Relaxed structures: ZrTiGeSi3

One point defect at a time was put into ZrTiGeSi3: Zr-on-Si antisite (14-fold site); Zr vacancy. The perfect cell has 36 atoms. Its lattice was held, and the atoms relaxed.

ZrTiGeSi3 (C2221), relaxed in r2SCAN:
{"group": "C222_1", "cell": {"a": 5.006, "b": 8.56, "c": 8.831}, "sites": [["Ge", "4b", 0, 0.4074, 0.75], ["Si", "4b", 0, 0.0939, 0.75], ["Si", "8c", 0.2457, 0.1595, 0.5037], ["Ti", "4b", 0, 0.2491, 0.25], ["Zr", "4a", 0.2482, 0, 0]]}

ZrTiGeSi3 (C2221), relaxed in PBEsol:
{"group": "C222_1", "cell": {"a": 4.971, "b": 8.473, "c": 8.803}, "sites": [["Ge", "4b", 0, 0.4093, 0.75], ["Si", "4b", 0, 0.0916, 0.75], ["Si", "8c", 0.2459, 0.1613, 0.5034], ["Ti", "4b", 0, 0.2491, 0.25], ["Zr", "4a", 0.2482, 0, 0]]}

A neutral Zr-on-Si antisite (14-fold site) in ZrTiGeSi3 (C2221), 36-atom cell, relaxed in r2SCAN (doubtful: the result may have an error that comes from the set-up or the analysis):
36
Lattice="0 -8.5603 0 -7.5084 -4.2802 0 0 0 -8.8306" pbc="T T T"
Si -6.234 -9.914 -8.801
Zr -1.235 -4.233 -8.776
Si -1.26 -1.337 -8.757
Ti -4.929 -6.419 -6.767
Si -4.966 -9.402 -6.67
Ge -2.503 -7.751 -6.683
Si -0.079 -0.713 -6.701
Ti -7.502 -10.683 -6.634
Ge -7.42 -7.702 -6.571
Si -2.493 -5.093 -6.625
Ge -5.01 -3.556 -6.592
Ti -2.496 -2.164 -6.609
Si -1.297 -5.651 -4.458
Si -6.277 -11.563 -4.372
Si -3.735 -9.935 -4.443
Zr -6.246 -8.793 -4.415
Zr -1.328 -8.51 -4.43
Si -3.807 -7.2 -4.447
Zr -6.295 -5.845 -4.448
Zr -3.664 -4.24 -4.39
Si -1.245 -2.922 -4.3
Si -5.088 -7.702 -2.266
Ti -5.012 -10.674 -2.194
Ge -2.513 -9.365 -2.205
Si 0 -7.821 -2.228
Ti -2.507 -6.436 -2.225
Ge -0.036 -5.085 -2.158
Ge -4.964 -5.022 -2.157
Si -2.499 -3.46 -2.144
Ti -0.068 -2.122 -2.066
Si -1.227 -7.151 -0.057
Zr -3.783 -8.517 -0.046
Si -6.231 -7.15 -0.031
Si -3.7 -5.609 -0.028
Zr -6.263 -4.24 -0.003
Si -3.731 -2.871 -0.005

A neutral Zr-on-Si antisite (14-fold site) in ZrTiGeSi3 (C2221), 36-atom cell, relaxed in PBEsol (doubtful: the result may have an error that comes from the set-up or the analysis):
36
Lattice="0 -8.4733 0 -7.456 -4.2366 0 0 0 -8.8026" pbc="T T T"
Si -6.192 -9.821 -8.775
Zr -1.228 -4.192 -8.75
Si -1.249 -1.335 -8.738
Ge -2.486 -7.692 -6.659
Ti -4.904 -6.353 -6.732
Si -0.064 -0.695 -6.677
Ti -7.449 -10.575 -6.612
Si -4.932 -9.282 -6.645
Ge -7.377 -7.645 -6.553
Si -2.475 -5.021 -6.602
Ge -4.971 -3.527 -6.574
Ti -2.476 -2.139 -6.589
Si -6.231 -11.432 -4.362
Si -3.712 -9.852 -4.427
Zr -6.203 -8.691 -4.401
Zr -1.309 -8.432 -4.42
Si -3.769 -7.118 -4.433
Zr -6.25 -5.783 -4.433
Si -1.285 -5.612 -4.44
Zr -3.647 -4.204 -4.374
Si -1.246 -2.884 -4.293
Si -5.044 -7.648 -2.254
Ti -4.977 -10.566 -2.188
Ge -2.495 -9.252 -2.2
Si -0.004 -7.751 -2.22
Ti -2.493 -6.367 -2.216
Ge -4.939 -4.96 -2.153
Ge -0.035 -5.018 -2.156
Si -2.484 -3.451 -2.139
Ti -0.06 -2.1 -2.072
Si -1.219 -7.064 -0.052
Zr -3.754 -8.432 -0.045
Si -6.189 -7.064 -0.029
Si -3.678 -5.564 -0.022
Zr -6.219 -4.194 -0.004
Si -3.707 -2.827 -0.004

A neutral Zr vacancy in ZrTiGeSi3 (C2221), 36-atom cell, relaxed in r2SCAN (doubtful: the result may have an error that comes from the set-up or the analysis):
35
Lattice="0 -8.5603 0 -7.5084 -4.2802 0 0 0 -8.8306" pbc="T T T"
Si -6.246 -9.875 -8.8
Si -3.729 -5.676 -8.777
Si -1.176 -1.348 -8.793
Ge -5.14 -3.647 -6.825
Si -7.383 -4.96 -6.735
Ti -2.515 -2.164 -6.652
Ti -7.506 -10.68 -6.601
Si -5.017 -9.439 -6.627
Ge -2.49 -7.785 -6.621
Ge -7.506 -7.723 -6.624
Ti -5.002 -6.461 -6.6
Si -2.514 -5.068 -6.614
Si -3.775 -9.947 -4.471
Si -6.283 -5.625 -4.458
Si -6.283 -11.495 -4.373
Zr -6.247 -8.56 -4.415
Zr -1.223 -8.56 -4.415
Si -3.775 -7.174 -4.359
Si -1.285 -5.659 -4.429
Zr -3.781 -4.28 -4.415
Si -1.285 -2.901 -4.401
Ti -5.002 -10.66 -2.23
Ge -7.506 -9.397 -2.206
Ge -2.49 -9.336 -2.21
Si -5.017 -7.682 -2.204
Ti -7.506 -6.44 -2.229
Ti -2.515 -6.396 -2.179
Si -2.514 -3.492 -2.217
Si -7.383 -12.161 -2.095
Ge -5.14 -4.913 -2.005
Si -3.729 -2.885 -0.053
Zr -3.757 -8.56 0
Si -6.246 -7.246 -0.031
Si -1.176 -7.212 -0.037
Zr -1.271 -4.28 0

A neutral Zr vacancy in ZrTiGeSi3 (C2221), 36-atom cell, relaxed in PBEsol (doubtful: the result may have an error that comes from the set-up or the analysis):
35
Lattice="0 -8.4733 0 -7.456 -4.2366 0 0 0 -8.8026" pbc="T T T"
Si -6.2 -9.825 -8.776
Si -1.18 -1.35 -8.778
Si -3.696 -5.628 -8.747
Ge -5.093 -3.606 -6.799
Si -7.345 -4.909 -6.715
Ti -7.455 -10.571 -6.579
Si -4.985 -9.318 -6.608
Ge -7.449 -7.664 -6.606
Ge -2.478 -7.72 -6.596
Ti -4.966 -6.396 -6.577
Si -2.494 -4.997 -6.591
Ti -2.495 -2.139 -6.637
Si -3.748 -9.856 -4.457
Si -6.235 -11.366 -4.367
Zr -6.204 -8.473 -4.401
Zr -1.213 -8.473 -4.401
Si -6.235 -5.58 -4.436
Si -1.274 -5.614 -4.41
Zr -3.756 -4.237 -4.401
Si -1.274 -2.859 -4.393
Si -3.748 -7.091 -4.346
Ti -4.966 -10.55 -2.226
Ge -7.449 -9.282 -2.197
Ge -2.478 -9.226 -2.206
Si -4.985 -7.629 -2.195
Ti -7.455 -6.375 -2.224
Ti -2.495 -6.334 -2.166
Si -2.494 -3.476 -2.212
Si -7.345 -12.037 -2.087
Ge -5.093 -4.867 -2.003
Si -3.696 -2.845 -0.056
Zr -3.733 -8.473 0
Si -6.2 -7.122 -0.027
Si -1.18 -7.124 -0.024
Zr -1.26 -4.237 0
